Relaxed structures: Ag6Si2O7

In Ag6Si2O7, every Ag atom was replaced by Na, Cu or Au. Each began in the structure of Ag6Si2O7, and the atoms and the lattice relaxed within its symmetry.

Na6Si2O7 (P2/c), relaxed in PBEsol (Quantum ESPRESSO):
{"group": "P2/c", "cell": {"a": 8.31, "b": 5.249, "c": 10.335, "beta": 118.05}, "sites": [["Na", "4g", 0.0641, 0.1876, 0.1492], ["Na", "4g", 0.3249, 0.2375, 0.6104], ["Na", "4g", 0.4415, 0.2172, 0.3816], ["O", "2e", 0, 0.1857, 0.75], ["O", "4g", 0.1912, 0.3859, 0.3783], ["O", "4g", 0.2419, 0.1896, 0.0403], ["O", "4g", 0.3651, 0.2114, 0.8429], ["Si", "4g", 0.203, 0.3053, 0.8806]]}

Cu6Si2O7 (P2/c), relaxed in PBEsol (Quantum ESPRESSO):
{"group": "P2/c", "cell": {"a": 7.433, "b": 5.139, "c": 9.399, "beta": 111.18}, "sites": [["Cu", "4g", 0.0153, 0.2789, 0.4317], ["Cu", "4g", 0.3286, 0.2568, 0.2551], ["Cu", "4g", 0.3475, 0.3095, 0.6317], ["O", "2e", 0, 0.2033, 0.75], ["O", "4g", 0.2042, 0.1263, 0.0404], ["O", "4g", 0.2464, 0.4197, 0.4151], ["O", "4g", 0.3743, 0.1377, 0.8276], ["Si", "4g", 0.2102, 0.2614, 0.8833]]}

Au6Si2O7 (P2/c), unstable to distortion according to a learned potential, relaxed in PBEsol (Quantum ESPRESSO):
{"group": "P2/c", "cell": {"a": 8.31, "b": 5.388, "c": 10.38, "beta": 117.22}, "sites": [["Au", "4g", 0.0297, 0.2823, 0.0894], ["Au", "4g", 0.3131, 0.3288, 0.6509], ["Au", "4g", 0.3912, 0.2582, 0.3133], ["O", "2e", 0, 0.2027, 0.75], ["O", "4g", 0.2099, 0.0944, 0.0299], ["O", "4g", 0.2183, 0.4445, 0.4254], ["O", "4g", 0.3561, 0.152, 0.8476], ["Si", "4g", 0.1973, 0.248, 0.8896]]}

Na6Si2O7 (P2/c), held on the lattice of Ag6Si2O7, relaxed in r2SCAN (VASP):
{"group": "P2/c", "cell": {"a": 7.951, "b": 5.288, "c": 10.59, "beta": 115.12}, "sites": [["Na", "4g", 0.0694, 0.1831, 0.1549], ["Na", "4g", 0.3116, 0.2431, 0.6079], ["Na", "4g", 0.4522, 0.2066, 0.3939], ["O", "2e", 0, 0.191, 0.75], ["O", "4g", 0.1921, 0.3899, 0.3783], ["O", "4g", 0.2263, 0.1806, 0.0253], ["O", "4g", 0.3712, 0.209, 0.8403], ["Si", "4g", 0.2009, 0.304, 0.8768]]}

Na6Si2O7 (P2/c), held on the lattice of Ag6Si2O7, relaxed in PBEsol (Quantum ESPRESSO):
{"group": "P2/c", "cell": {"a": 7.877, "b": 5.276, "c": 10.487, "beta": 115.49}, "sites": [["Na", "4g", 0.069, 0.1824, 0.154], ["Na", "4g", 0.311, 0.2477, 0.6085], ["Na", "4g", 0.45, 0.2072, 0.3902], ["O", "2e", 0, 0.1869, 0.75], ["O", "4g", 0.1912, 0.3887, 0.3787], ["O", "4g", 0.2295, 0.1809, 0.0288], ["O", "4g", 0.3741, 0.2111, 0.841], ["Si", "4g", 0.2024, 0.3045, 0.8781]]}
